Relaxed structures: Cd2Sb2Te5

One point defect at a time was put into Cd2Sb2Te5: Sb vacancy; Te interstitial. The perfect cell has 36 atoms. Its lattice was held, and the atoms relaxed.

A neutral Sb vacancy in Cd2Sb2Te5 (P-3m1), 36-atom cell, relaxed in PBE+D3(BJ) (VASP):
{"group": "P3m1", "cell": {"a": 8.587, "c": 16.68}, "sites": [["Cd", "1b", "1/3", "2/3", 0.877], ["Cd", "1c", "2/3", "1/3", 0.0963], ["Cd", "3d", 0.1699, 0.3398, 0.1044], ["Cd", "3d", 0.3269, 0.1634, 0.8933], ["Sb", "1a", 0, 0, 0.3216], ["Sb", "3d", 0.503, 0.0059, 0.6721], ["Sb", "3d", 0.5038, 0.0076, 0.3295], ["Te", "1a", 0, 0, 0.0034], ["Te", "1b", "1/3", "2/3", 0.2107], ["Te", "1b", "1/3", "2/3", 0.5731], ["Te", "1c", "2/3", "1/3", 0.4386], ["Te", "1c", "2/3", "1/3", 0.7921], ["Te", "3d", 0.0026, 0.5013, 0.9988], ["Te", "3d", 0.1642, 0.3285, 0.7909], ["Te", "3d", 0.1649, 0.3297, 0.4283], ["Te", "3d", 0.3205, 0.1603, 0.5787], ["Te", "3d", 0.336, 0.168, 0.2071]]}

A neutral Te interstitial in Cd2Sb2Te5 (P-3m1), 36-atom cell, relaxed in PBE+D3(BJ) (VASP):
37
Lattice="4.2935 -7.4365 0 4.2935 7.4365 0 0 0 16.6797" pbc="T T T"
Te 6.457 -3.642 0.03
Cd 6.449 1.311 0.67
Cd 4.264 -2.37 1.72
Cd 2.168 1.26 1.72
Cd 4.304 5.031 1.796
Te 6.527 1.356 3.43
Te 4.696 -4.658 3.566
Te 2.146 -1.173 3.556
Te 6.413 -1.586 3.685
Te 3.922 2.729 3.685
Sb 4.254 0.044 5.542
Sb 2.139 -3.578 5.585
Sb 0.06 0.024 5.585
Sb 6.44 -3.651 5.892
Te 6.442 1.307 7.236
Te 4.181 -2.325 7.338
Te 2.166 1.166 7.338
Te 4.369 5.068 7.329
Te 4.245 -4.919 9.653
Te 6.432 -1.129 9.665
Te 4.327 2.516 9.665
Te 2.131 -1.181 9.754
Sb 6.429 -3.657 11.223
Sb 4.27 -7.362 11.39
Sb 2.142 -3.676 11.39
Sb 4.299 0.07 11.38
Te 4.345 -2.454 13.235
Te 2.135 1.372 13.235
Te 4.228 4.987 13.219
Te 6.445 1.309 13.359
Cd 2.136 -1.179 14.611
Cd 4.345 -4.861 14.989
Cd 6.444 -1.233 14.955
Cd 4.243 2.579 14.955
Te 2.124 -3.44 16.642
Te 0.172 -0.059 16.642
Te 4.132 -0.026 16.622
